Relaxed structures: Ni4AgCuSn2

A uniaxial stress strained Ni4AgCuSn2 along [0001]. Positive strain is tensile. Indices refer to the conventional cell of the ordered crystal (R-3m). On the cubic axes of the simpler crystal in which Cu and Ag aren't told apart, [0001] is of the type <111>. The atoms and the rest of the lattice relaxed, so that the only stress is the imposed one.

Ni4AgCuSn2 (R-3m), +0.75% uniaxial strain along [0001], relaxed in PBEsol (GPAW):
{"group": "R-3m", "cell": {"a": 4.223, "c": 21.006}, "sites": [["Ag", "3a", 0, 0, 0], ["Cu", "3b", 0, 0, 0.5], ["Ni", "6c", 0, 0, 0.1282], ["Ni", "6c", 0, 0, 0.3807], ["Sn", "6c", 0, 0, 0.2497]]}

Ni4AgCuSn2 (R-3m), +1.5% uniaxial strain along [0001], relaxed in PBEsol (GPAW):
{"group": "R-3m", "cell": {"a": 4.214, "c": 21.162}, "sites": [["Ag", "3a", 0, 0, 0], ["Cu", "3b", 0, 0, 0.5], ["Ni", "6c", 0, 0, 0.1283], ["Ni", "6c", 0, 0, 0.3811], ["Sn", "6c", 0, 0, 0.2495]]}

Ni4AgCuSn2 (R-3m), +2.25% uniaxial strain along [0001], relaxed in PBEsol (GPAW):
{"group": "R-3m", "cell": {"a": 4.206, "c": 21.319}, "sites": [["Ag", "3a", 0, 0, 0], ["Cu", "3b", 0, 0, 0.5], ["Ni", "6c", 0, 0, 0.1285], ["Ni", "6c", 0, 0, 0.3815], ["Sn", "6c", 0, 0, 0.2494]]}

Ni4AgCuSn2 (R-3m), +2.25% uniaxial strain along [0001], other dimensions held, relaxed in PBEsol (GPAW):
{"group": "R-3m", "cell": {"a": 4.231, "c": 21.319}, "sites": [["Ag", "3a", 0, 0, 0], ["Cu", "3b", 0, 0, 0.5], ["Ni", "6c", 0, 0, 0.1284], ["Ni", "6c", 0, 0, 0.3816], ["Sn", "6c", 0, 0, 0.2494]]}
